Computed properties of Co2PtAl4 (R3m)

This crystal was modelled from Rh3Al4 (R-3m) by replacing Rh by Pt, then replacing 66.7% of the Pt by Co in an ordered pattern, then rearranging the Pt and Co atoms into a pattern of space group R3m.

How was it computed?
We optimised the atoms and lattice with plane-wave r2SCAN in VASP, keeping the symmetry. For comparison we relaxed it with the machine-learned potential PET-OMat-S.

Computing times, on virtual CPUs of a shared Intel Xeon server
Method | k-points | One run
r2SCAN (VASP) | 9×9×3 | 3.9 min on 8 CPUs
PET-OMat-S | n/a | under 1 s on 1 CPU
One run is the wall time to compute the 14-atom cell from scratch, at fixed geometry with those k-points, plus any analysis of its bands, orbitals and charges, which differs between methods.

The properties listed below are for a state with no moment on Co. The density of states is a broadened average over interpolated bands, and can be 20% or more from the value at the Fermi level itself.

Where are the atoms?
Trigonal, R3m (No. 160, hexagonal axes), with a = 4.075 Å, c = 39.483 Å
Al 3a (0, 0, 0.4353), 3a (0, 0, 0.9367), 3a (0, 0, 0.0667), 3a (0, 0, 0.5667), 3a (0, 0, 0.8068), 3a (0, 0, 0.3075), 3a (0, 0, 0.6947), 3a (0, 0, 0.1863)
Pt 3a (0, 0, 0.0013), 3a (0, 0, 0.8731)
Co 3a (0, 0, 0.4981), 3a (0, 0, 0.3733), 3a (0, 0, 0.1267), 3a (0, 0, 0.6283)

What does the calculation predict?
Method | Formation energy (eV/atom) | Volume per atom (Å³) | Bulk modulus (GPa) | Density of states within 0.4 eV of E_F (states/eV per atom)
r2SCAN | −0.650 | 13.52 | n/a | 0.43
PET-OMat-S | −0.656 | 13.87 | 147 | n/a

It has no band gap in r2SCAN, and the states at the Fermi level are mainly Co d. The force field EAM has no result, as it relaxes the crystal to another structure.

What is known of its stability?
At 0 K, PET-OMat-S finds no imaginary vibration in a supercell of 56 atoms. In r2SCAN another ordering, of space group R3m, lies 38 meV/atom lower.